Crystal record: Pt4Si (I4/m)

This crystal was built from Pt4Sn (I4/m) by replacing Sn by Si.

r2SCAN: meta-GGA DFT (our DFT code), gave the structure
HSE06: hybrid DFT (our DFT code), relaxed for itself
PBEsol: plane-wave DFT (our DFT code), relaxed for itself
RPA@r2SCAN: random-phase approximation (VASP), at the r2SCAN geometry

Computing times, on virtual CPUs of a shared AMD EPYC server
Method | k-points | One run
r2SCAN (our DFT code) | 11×11×11 | 63 s on 1 CPU
PBEsol (our DFT code) | 11×11×11 | 40 s on 1 CPU
LAK (VASP) | 11×11×11 | not given
TM (VASP) | 11×11×11 | not given
HSE06 (our DFT code) | 9×9×9 | 32 s on 6 CPUs
RPA@r2SCAN (VASP) | n/a | not given
One run is the wall time to compute the 5-atom cell from scratch, at fixed geometry with those k-points, plus any analysis of its bands, orbitals and charges, which differs between methods. The RPA's time for a cell covers about twenty starts of its program, on the primitive cell and several k-meshes, which count as one run.

A machine-learned potential finds that this structure, once disturbed, distorts and gains at least 94 meV per atom. The RPA's numerical error is about 5 meV per atom in a crystal with a clear gap and 15 in one without, or at times three times that, so it doesn't resolve smaller differences. HSE06 tends to make a metal's bands too wide and its moments too large, so a GGA is often nearer to measurement. The density of states is a broadened average over interpolated bands, and can be 20% or more from the value at the Fermi level itself.

Property | r2SCAN | HSE06 | PBEsol | RPA@r2SCAN
Formation energy (eV/atom) | −0.232 | −0.352 | −0.249 | −0.210
Volume per atom (Å³) | 15.24 | 15.14 | 14.90 | n/a
Density of states at E_F (states/eV per atom) | 0.65 | 0.42 | 0.83 | n/a
Highest phonon at Γ (cm⁻¹) | 344 | 358 | 322 | n/a

It has no band gap in r2SCAN, and the states at the Fermi level are mainly Pt d. It has none in HSE06 either.

At 0 K, r2SCAN finds it unstable, with imaginary vibration at the zone centre (down to 171i cm⁻¹).

The crystal is tetragonal (I4/m). Its primitive cell in extended XYZ format, in Å:
5
Lattice="-2.9126 2.9126 2.2457 2.9126 -2.9126 2.2457 2.9126 2.9126 -2.2457" pbc="T T T"
Si 0 0 0
Pt 2.11 1.067 0
Pt 0.802 1.845 2.246
Pt 1.067 3.715 0
Pt 1.845 -0.802 2.246